Computed properties of Sc5MoN6 (C2/m)

The starting structure is a calculated one from the Alexandria database (agm006137408).

The geometry is from r2SCAN (our DFT code, 500 eV cutoff) under symmetry constraints. Single-point runs followed with the hybrid HSE06 (our DFT code). Values from PBEsol (our DFT code) and the machine-learned potential PET-OMat-S follow a separate relaxation.

Computing times, on virtual CPUs of a shared AMD EPYC server
Method | k-points | One run
r2SCAN (our DFT code) | 7×7×6 | 75 s on 1 CPU
r2SCAN (VASP) | 7×7×6 | not given
PBEsol (our DFT code) | 7×7×6 | 56 s on 1 CPU
r2SCAN+SOC (our DFT code) | 7×7×6 | 1.8 min on 2 CPUs
HSE06 (our DFT code) | 7×7×6 | 2.4 min on 6 CPUs
HSE12s (our DFT code) | 7×7×6 | 2.3 min on 6 CPUs
PET-OMat-S | n/a | under 1 s on 1 CPU
PBEsol+DMFT (w2dynamics) | 8×8×6 | not given
One run is the wall time to compute the 12-atom cell from scratch, at fixed geometry with those k-points, plus any analysis of its bands, orbitals and charges, which differs between methods. DMFT's k-points and times are for primitive cells, which can have fewer atoms, and one run covers its bands and all the iterations of its loop.

HSE06 tends to make a metal's bands too wide and its moments too large, so a GGA is often nearer to measurement. The density of states is a broadened average over interpolated bands, and can be 20% or more from the value at the Fermi level itself.

Property | r2SCAN | HSE06 | PBEsol | PET-OMat-S
Formation energy (eV/atom) | −1.900 | n/a | −1.836 | −1.722
Volume per atom (Å³) | 10.96 | n/a | 10.71 | 11.09
Bulk modulus (GPa) | n/a | n/a | 238 | 210
Density of states within 0.4 eV of E_F (states/eV per atom) | 0.38 | 0.32 | 0.36 | n/a
Shear modulus (GPa) | n/a | n/a | 172 | 159
Debye temperature from elasticity (K) | n/a | n/a | 857 | 828
Highest phonon at Γ (cm⁻¹) | n/a | n/a | 616 | 613

It has no band gap in r2SCAN, and the states at the Fermi level are mainly Mo d and Sc d. It has none in HSE06 or HSE12s either. Dynamical mean-field theory (PBEsol+DMFT in w2dynamics; U = 3.7 eV and J = 0.53 eV on Mo d; a static U of 6 eV on N p) describes the paramagnet at 600 K. Such results depend on U and J, and some true Mott insulators stay metals. The paramagnet is a metal whose quasiparticles are damped, so its mass enhancement is rough. It has a mass enhancement of 1.7 and unscreened d moments of up to 0.9 μB.

At 0 K, PBEsol finds no imaginary vibration at the zone centre.

data_Sc5MoN6
_symmetry_space_group_name_H-M 'C2/m'
_symmetry_Int_Tables_number 12
_cell_length_a 5.443
_cell_length_b 9.416
_cell_length_c 5.447
_cell_angle_alpha 90
_cell_angle_beta 109.61
_cell_angle_gamma 90
loop_
_atom_site_label
_atom_site_fract_x
_atom_site_fract_y
_atom_site_fract_z
N1 0.746 0 0.2519
N2 0.2544 0.1638 0.2552
Sc1 0 0 0
Sc2 0 0.333 0
Sc3 0 0.1666 0.5
Mo1 0 0.5 0.5